Relaxed structures: Co3Si

In Co3Si, one Co atom in 18 was replaced by Cd, In or Pb. All runs used one cell of 24 atoms, in which the atoms and the lattice relaxed.

Cd substituting for Co in Co3Si (P63/mmc), 1 in 18, relaxed in r2SCAN:
24
Lattice="-2.4945 -4.2575 3.9592 4.9999 0 3.966 -2.4945 4.2575 3.9592" pbc="T T T"
Co -1.278 -0.694 2.908
Co 1.314 -0.704 2.904
Co 0.027 1.396 2.963
Co -1.259 -3.569 4.913
Si 2.646 -1.419 4.938
Co -1.279 0.791 4.922
Co -2.484 2.859 4.943
Si -2.637 -1.419 4.966
Cd 0.005 -1.351 4.952
Co 3.775 0.731 4.953
Co 1.288 0.791 4.982
Si 0.005 2.834 4.952
Si -2.506 1.327 6.834
Co 2.504 -2.849 6.935
Co -3.763 -0.74 6.929
Co -0.018 1.396 6.94
Si 2.504 1.41 6.935
Co 1.278 3.518 6.934
Si 0.021 -2.931 7.029
Co -1.305 -0.704 7
Co 1.287 -0.694 6.996
Co -0.002 -1.399 8.92
Co -1.227 0.688 8.949
Co 1.234 0.731 8.917

Cd substituting for Co in Co3Si (P63/mmc), 1 in 18, relaxed in PBEsol:
24
Lattice="-2.4913 -4.2544 3.953 4.9917 0 3.9587 -2.4913 4.2544 3.953" pbc="T T T"
Co -1.276 -0.695 2.901
Co 1.31 -0.703 2.899
Co 0.029 1.392 2.962
Co -1.256 -3.563 4.906
Si 2.636 -1.419 4.926
Cd 0.004 -1.348 4.944
Co 3.77 0.73 4.945
Co -1.279 0.786 4.913
Si 0.004 2.83 4.944
Co -2.479 2.857 4.936
Si -2.629 -1.419 4.961
Co 1.287 0.786 4.974
Si -2.502 1.331 6.826
Co 2.5 -2.848 6.923
Co -3.758 -0.738 6.916
Co -0.021 1.392 6.925
Si 2.5 1.412 6.923
Co 1.274 3.516 6.924
Si 0.018 -2.924 7.014
Co -1.302 -0.703 6.988
Co 1.284 -0.695 6.987
Co -0.004 -1.397 8.904
Co -1.228 0.692 8.934
Co 1.23 0.73 8.901

Cd substituting for Co in Co3Si (P63/mmc), 1 in 18, relaxed in r2SCAN+rVV10:
24
Lattice="-2.4885 -4.2481 3.9512 4.9818 0 3.9542 -2.4885 4.2481 3.9512" pbc="T T T"
Co -1.275 -0.692 2.9
Co 1.305 -0.703 2.898
Co 0.025 1.393 2.958
Co -1.256 -3.562 4.904
Cd 0.002 -1.351 4.94
Si 2.632 -1.414 4.922
Co 3.762 0.73 4.939
Co -1.278 0.784 4.91
Si 0.002 2.825 4.94
Co -2.478 2.851 4.931
Si -2.628 -1.414 4.959
Co 1.282 0.784 4.971
Si -2.499 1.326 6.819
Co 2.493 -2.84 6.917
Co -3.754 -0.735 6.916
Co -0.021 1.393 6.923
Si 2.493 1.41 6.917
Co 1.269 3.513 6.915
Si 0.015 -2.922 7.013
Co -1.301 -0.703 6.982
Co 1.279 -0.692 6.98
Co -0.007 -1.397 8.9
Co -1.229 0.686 8.927
Co 1.224 0.73 8.895

In substituting for Co in Co3Si (P63/mmc), 1 in 18, relaxed in r2SCAN:
24
Lattice="-2.5033 -4.2562 3.9679 5.0106 0 3.9705 -2.5033 4.2562 3.9679" pbc="T T T"
Co -1.291 -0.711 2.912
Co 1.318 -0.716 2.904
Co 0.021 1.381 2.971
Co -1.261 -3.535 4.926
Si 2.672 -1.433 4.934
Co -1.293 0.803 4.93
Co -2.495 2.87 4.949
Si -2.668 -1.433 4.988
In 0.002 -1.309 4.961
Co 3.781 0.729 4.959
Co 1.296 0.803 4.992
Si 0.002 2.837 4.961
Si -2.515 1.314 6.836
Co 2.507 -2.861 6.946
Si 2.507 1.407 6.946
Co 1.273 3.517 6.938
Co -3.773 -0.739 6.952
Co -1.315 -0.716 7.018
Co 1.294 -0.711 7.01
Co -0.018 1.381 6.951
Si 0.015 -2.942 7.054
Co -0.005 -1.386 8.941
Co 1.233 0.729 8.934
Co -1.239 0.721 8.964

In substituting for Co in Co3Si (P63/mmc), 1 in 18, relaxed in PBEsol:
24
Lattice="-2.4994 -4.2546 3.9619 5.003 0 3.9645 -2.4994 4.2546 3.9619" pbc="T T T"
Co -1.288 -0.711 2.906
Co 1.315 -0.713 2.899
Co 0.026 1.379 2.97
Co -1.254 -3.532 4.918
Si 2.666 -1.432 4.924
Co -1.294 0.795 4.919
Co -2.488 2.87 4.943
Si -2.662 -1.432 4.983
In 0.002 -1.307 4.953
Co 3.778 0.728 4.954
Co 1.298 0.795 4.988
Si 0.002 2.829 4.953
Si -2.511 1.318 6.825
Co 2.503 -2.86 6.936
Co -3.767 -0.738 6.939
Co -0.023 1.379 6.937
Si 2.503 1.411 6.936
Co 1.271 3.517 6.93
Si 0.015 -2.937 7.044
Co -1.312 -0.713 7.008
Co 1.291 -0.711 7.001
Co -0.008 -1.385 8.925
Co 1.229 0.728 8.917
Co -1.242 0.722 8.951

In substituting for Co in Co3Si (P63/mmc), 1 in 18, relaxed in r2SCAN+rVV10:
24
Lattice="-2.495 -4.2461 3.9582 4.9966 0 3.9623 -2.495 4.2461 3.9582" pbc="T T T"
Co -1.285 -0.709 2.907
Co 1.313 -0.714 2.898
Co 0.023 1.379 2.964
Co -1.255 -3.528 4.914
Si 2.663 -1.428 4.923
In 0.003 -1.309 4.949
Co 3.771 0.727 4.949
Co -1.286 0.798 4.917
Si 0.003 2.829 4.949
Co -2.485 2.863 4.937
Si -2.658 -1.428 4.976
Co 1.292 0.798 4.982
Si -2.506 1.313 6.819
Co 2.501 -2.853 6.931
Co -3.761 -0.737 6.935
Co -0.018 1.379 6.935
Si 2.501 1.406 6.931
Co 1.271 3.51 6.922
Si 0.017 -2.933 7.038
Co -1.307 -0.714 7.001
Co 1.291 -0.709 6.992
Co -0.004 -1.383 8.92
Co -1.235 0.718 8.943
Co 1.231 0.727 8.912

Pb substituting for Co in Co3Si (P63/mmc), 1 in 18, relaxed in r2SCAN:
24
Lattice="-2.5047 -4.2776 3.9875 5.0363 0 4.0044 -2.5047 4.2776 3.9875" pbc="T T T"
Co -1.294 -0.709 2.917
Co 1.347 -0.7 2.905
Co 0.047 1.398 2.969
Co -1.254 -3.554 4.932
Co -1.28 0.843 4.941
Si -2.727 -1.472 5.011
Si 2.749 -1.472 4.972
Pb 0.011 -1.292 4.991
Co 3.801 0.717 5.003
Co 1.302 0.843 5.041
Co -2.48 2.89 4.98
Si 0.011 2.858 4.991
Si -2.522 1.291 6.831
Co 2.529 -2.881 6.994
Co -3.78 -0.754 6.979
Co -0.024 1.398 7.014
Si 2.529 1.413 6.994
Co 1.298 3.524 6.991
Si 0.04 -2.986 7.139
Co -1.324 -0.7 7.077
Co 1.316 -0.709 7.066
Co -0.002 -1.388 8.991
Co -1.228 0.724 9.039
Co 1.258 0.717 8.984

Pb substituting for Co in Co3Si (P63/mmc), 1 in 18, relaxed in PBEsol:
24
Lattice="-2.5 -4.2751 3.9787 5.0321 0 3.9988 -2.5 4.2751 3.9787" pbc="T T T"
Co -1.29 -0.71 2.911
Co 1.348 -0.696 2.9
Co 0.056 1.394 2.966
Co -1.244 -3.55 4.918
Co -1.281 0.837 4.925
Si -2.717 -1.471 5.001
Si 2.744 -1.471 4.963
Pb 0.013 -1.288 4.982
Co 3.801 0.717 5.001
Co 1.308 0.837 5.038
Si 0.013 2.849 4.982
Co -2.473 2.891 4.973
Si -2.517 1.294 6.815
Co 2.529 -2.881 6.981
Co -3.774 -0.753 6.961
Co -0.03 1.394 6.997
Si 2.529 1.417 6.981
Co 1.301 3.522 6.982
Si 0.044 -2.981 7.127
Co -1.321 -0.696 7.063
Co 1.317 -0.71 7.052
Co 0 -1.384 8.969
Co -1.229 0.725 9.024
Co 1.258 0.717 8.962

Pb substituting for Co in Co3Si (P63/mmc), 1 in 18, relaxed in r2SCAN+rVV10:
24
Lattice="-2.4973 -4.2671 3.9769 5.0222 0 3.9942 -2.4973 4.2671 3.9769" pbc="T T T"
Co -1.29 -0.707 2.911
Co 1.34 -0.699 2.899
Co 0.046 1.393 2.963
Co -1.249 -3.545 4.92
Co -1.277 0.836 4.929
Si -2.715 -1.466 4.997
Si 2.738 -1.466 4.96
Pb 0.011 -1.291 4.978
Co 3.792 0.715 4.991
Co 1.299 0.836 5.028
Si 0.011 2.85 4.978
Co -2.472 2.882 4.967
Si -2.515 1.291 6.814
Co 2.523 -2.873 6.975
Co -3.769 -0.75 6.961
Co 1.313 -0.707 7.046
Co -0.023 1.393 6.994
Si 2.523 1.411 6.975
Co 1.294 3.517 6.972
Si 0.04 -2.976 7.12
Co -1.318 -0.699 7.058
Co -0.002 -1.385 8.967
Co -1.225 0.722 9.014
Co 1.253 0.715 8.96
